Monoclinic Au3Ag2In2Sn3 from first principles

Au3Ag2In2Sn3 was built from Au3Ag2In2Bi3 (C2/m; itself made from Au3In2 by substitution) by replacing Bi by Sn.

How was it computed?
The geometry is from PBEsol (VASP, 450 eV cutoff) under symmetry constraints. Values from the machine-learned potential PET-OMat-S follow a separate relaxation.

Computing times, on virtual CPUs of a shared server
Method | k-points | One run
PBEsol (VASP) | 7×7×7 | 2.7 min on 6 CPUs
PET-OMat-S | n/a | under 1 s on 1 CPU
One run is the wall time to compute the 10-atom cell from scratch, at fixed geometry with those k-points, plus any analysis of its bands, orbitals and charges, which differs between methods.

A machine-learned potential finds that this structure, once disturbed, distorts and gains at least 45 meV per atom. The density of states is a broadened average over interpolated bands, and can be 20% or more from the value at the Fermi level itself.

Where are the atoms?
{"space_group": "C2/m (No. 12)", "abc_angstrom": [13.636, 4.443, 9.656], "angles": [90, 129.55, 90], "sites": [["Ag", "4i", 0.2662, 0, 0.14], ["In", "4i", 0.174, 0, 0.6042], ["Au", "4i", 0.0718, 0, 0.7752], ["Au", "2d", 0, 0.5, 0.5], ["Sn", "4i", 0.5742, 0, 0.2783], ["Sn", "2a", 0, 0, 0]]}

What does the calculation predict?
Property | PBEsol | PET-OMat-S
Formation energy (eV/atom) | −0.022 | −0.032
Volume per atom (Å³) | 22.55 | 24.06
Bulk modulus (GPa) | n/a | 54
Density of states at E_F (states/eV per atom) | 0.36 | n/a

It has no band gap in PBEsol.

What is known of its stability?
At 0 K, PET-OMat-S finds a vibration that is very soft or unstable.